Crystal record: ZrNi2In3 (P6/mmm)

This crystal was built from ZrNi2Zn3 (P6/mmm) by replacing Zn by In.

We optimised the atoms and lattice with plane-wave r2SCAN, keeping the symmetry. For comparison we relaxed it with PBEsol.

Computing times, on virtual CPUs of a shared AMD EPYC server
Method | k-points | One run
r2SCAN | 8×8×9 | 37 s on 1 CPU
PBEsol | 8×8×9 | 23 s on 1 CPU
r2SCAN+rVV10 | 8×8×9 | 21 s on 1 CPU
HSE06 | 7×7×7 | 34 s on 6 CPUs
PBEsol+DMFT (w2dynamics) | 12×10×10 | not given
One run is the wall time to compute the 6-atom cell from scratch, at fixed geometry with those k-points, plus any analysis of its bands, orbitals and charges, which differs between methods. DMFT's k-points and times are for primitive cells, which can have fewer atoms, and one run covers its bands and all the iterations of its loop.

A machine-learned potential finds that this structure, once disturbed, distorts and gains at least 139 meV per atom. The properties listed below are for a state with no moment on Ni. The plasma energy is the unscreened one, from the bands' slopes on the Fermi surface, which was sampled on a fine grid of its own, and not on the k-mesh. It is not the plasmon's energy, which is shifted by transitions between bands. Among metals that have been measured, Drude fits to optical data mostly come within 10% of such values for simple and noble metals. They are up to about 40% lower for transition metals and their compounds, and lower still for strongly correlated ones. The mean over directions is a root mean square. The product ρλ of resistivity and mean free path follows from the Fermi surface alone, which was sampled on a fine grid of its own, and not on the k-mesh. It assumes one mean free path λ for all electrons, and gives neither ρ nor λ by itself. The smaller it is, the less resistivity a thin film's or wire's surfaces add. As a guide to real films it is rough: among metals that have been measured, fits to resistivity against thickness match it for some, and are larger for most, at times tenfold. The mean over directions is a harmonic one.

The crystal is hexagonal (P6/mmm). Its primitive cell in JSON:
{"lattice_angstrom": [[5.5755, 0.0, 0.0], [-2.7877, 4.8285, 0.0], [0.0, 0.0, 4.0934]], "species": ["Ni", "Ni", "In", "In", "In", "Zr"], "fractional": [[0.3333, 0.6667, 0.0], [0.6667, 0.3333, 0.0], [0.5, 0.0, 0.5], [0.5, 0.5, 0.5], [0.0, 0.5, 0.5], [0.0, 0.0, 0.0]]}

Property | Method and value
Formation energy (eV/atom) | r2SCAN gives −0.056, PBEsol gives −0.042
Volume per atom (Å³) | r2SCAN gives 18.37, PBEsol gives 18.04
Drude plasma energy (mean over directions), in eV | r2SCAN gives 4.08, PBEsol gives 4.02
Resistivity times mean free path, ρλ (mean over directions), in 10⁻¹⁶ Ω m² | r2SCAN gives 15.2, PBEsol gives 15.2

It has no band gap in r2SCAN, and the states at the Fermi level are mainly Zr d and Ni d. It has none in HSE06 either. Dynamical mean-field theory (PBEsol+DMFT in w2dynamics; U = 8.5 eV and J = 0.93 eV on Ni d) describes the paramagnet at 600 K. Such results depend on U and J. The paramagnet is a Fermi liquid. It has a mass enhancement of 1.1 and no large unscreened d moment.

At 0 K, PBEsol finds it unstable, with imaginary vibration at the zone centre (down to 69i cm⁻¹).